Relaxed structures: HfPtNiIn

Films of HfPtNiIn with (110) faces were cut to different thicknesses. Each has the bulk's composition, and bare surfaces. The in-plane lattice was held at the bulk's, and all atoms relaxed.

HfPtNiIn (F-43m), relaxed in PBEsol:
{"group": "F-43m", "cell": {"a": 6.394}, "sites": [["Hf", "4a", 0, 0, 0], ["In", "4b", 0, 0, 0.5], ["Ni", "4c", 0.25, 0.25, 0.25], ["Pt", "4d", 0.25, 0.25, 0.75]]}

The (110) surface of HfPtNiIn (F-43m), 4.5 Å film, relaxed in r2SCAN:
8
Lattice="6.4273 0 0 0 4.5448 0 0 0 15.2608" pbc="T T F"
In 6.386 2.272 6.216
Pt 1.727 0 6.55
Ni 4.719 0 6.746
Hf 3.236 2.272 6.72
Hf 0.023 0 8.54
Ni 1.506 2.272 8.515
Pt 4.941 2.272 8.711
In 3.172 0 9.045

The (110) surface of HfPtNiIn (F-43m), 4.5 Å film, relaxed in PBEsol:
8
Lattice="6.3943 0 0 0 4.5215 0 0 0 15.2608" pbc="T T F"
In 6.356 2.261 6.223
Pt 1.717 0 6.558
Hf 3.221 2.261 6.719
Ni 4.693 0 6.752
Hf 0.023 0 8.542
Ni 1.495 2.261 8.509
Pt 4.914 2.261 8.703
In 3.159 0 9.037

The (110) surface of HfPtNiIn (F-43m), 6.8 Å film, relaxed in r2SCAN:
12
Lattice="6.4273 0 0 0 4.5448 0 0 0 17.5215" pbc="T T F"
In 6.377 2.272 6.297
Pt 1.632 0 6.586
Hf 3.188 2.272 6.579
Ni 4.845 0 6.703
Hf 0.03 0 8.761
In 3.217 0 8.761
Ni 1.628 2.272 8.761
Pt 4.82 2.272 8.761
Ni 4.845 0 10.818
Pt 1.632 0 10.935
Hf 3.188 2.272 10.942
In 6.377 2.272 11.224

The (110) surface of HfPtNiIn (F-43m), 6.8 Å film, relaxed in PBEsol:
12
Lattice="6.3943 0 0 0 4.5215 0 0 0 17.5215" pbc="T T F"
In 6.346 2.261 6.313
Pt 1.622 0 6.588
Hf 3.172 2.261 6.589
Ni 4.82 0 6.714
Hf 0.032 0 8.761
In 3.198 0 8.761
Ni 1.614 2.261 8.761
Pt 4.798 2.261 8.761
Ni 4.82 0 10.808
Pt 1.622 0 10.933
Hf 3.172 2.261 10.932
In 6.346 2.261 11.209

The (110) surface of HfPtNiIn (F-43m), 9.0 Å film, relaxed in r2SCAN:
16
Lattice="6.4273 0 0 0 4.5448 0 0 0 19.7823" pbc="T T F"
In 6.393 2.272 6.271
Hf 3.19 2.272 6.517
Pt 1.651 0 6.627
Ni 4.799 0 6.738
Ni 1.629 2.272 8.616
Hf 0.018 0 8.739
Pt 4.811 2.272 8.676
In 3.219 0 8.857
In 0.005 2.272 10.925
Hf 3.231 2.272 11.044
Pt 1.597 0 11.107
Ni 4.842 0 11.167
Ni 1.586 2.272 13.044
Pt 4.864 2.272 13.155
Hf 6.404 0 13.265
In 3.18 0 13.512

The (110) surface of HfPtNiIn (F-43m), 9.0 Å film, relaxed in PBEsol:
16
Lattice="6.3943 0 0 0 4.5215 0 0 0 19.7823" pbc="T T F"
In 6.364 2.261 6.286
Hf 3.173 2.261 6.524
Pt 1.639 0 6.643
Ni 4.775 0 6.76
Ni 1.619 2.261 8.615
Pt 4.787 2.261 8.668
Hf 0.019 0 8.752
In 3.201 0 8.871
In 0.004 2.261 10.911
Hf 3.216 2.261 11.03
Pt 1.59 0 11.115
Ni 4.816 0 11.167
Ni 1.578 2.261 13.022
Pt 4.836 2.261 13.14
Hf 6.37 0 13.258
In 3.167 0 13.496

The (110) surface of HfPtNiIn (F-43m), 11.3 Å film, relaxed in r2SCAN:
20
Lattice="6.4273 0 0 0 4.5448 0 0 0 22.0431" pbc="T T F"
In 6.381 2.272 6.287
Hf 3.184 2.272 6.535
Pt 1.643 0 6.587
Ni 4.802 0 6.702
Hf 0.01 0 8.711
Ni 1.637 2.272 8.677
Pt 4.808 2.272 8.712
In 3.218 0 8.813
Pt 1.583 0 11.022
Ni 4.886 0 11.022
Hf 3.229 2.272 11.022
In 6.423 2.272 11.022
In 3.218 0 13.23
Hf 0.01 0 13.332
Pt 4.808 2.272 13.331
Ni 1.637 2.272 13.366
Ni 4.802 0 15.341
Pt 1.643 0 15.456
Hf 3.184 2.272 15.508
In 6.381 2.272 15.756

The (110) surface of HfPtNiIn (F-43m), 11.3 Å film, relaxed in PBEsol:
20
Lattice="6.3943 0 0 0 4.5215 0 0 0 22.0431" pbc="T T F"
In 6.351 2.261 6.311
Pt 1.633 0 6.604
Hf 3.168 2.261 6.554
Ni 4.776 0 6.725
Hf 0.011 0 8.724
Ni 1.624 2.261 8.689
Pt 4.787 2.261 8.717
In 3.201 0 8.827
Pt 1.575 0 11.022
Ni 4.861 0 11.022
Hf 3.214 2.261 11.022
In 6.39 2.261 11.022
In 3.201 0 13.216
Hf 0.011 0 13.319
Pt 4.787 2.261 13.326
Ni 1.624 2.261 13.354
Ni 4.776 0 15.319
Pt 1.633 0 15.439
Hf 3.168 2.261 15.489
In 6.351 2.261 15.732
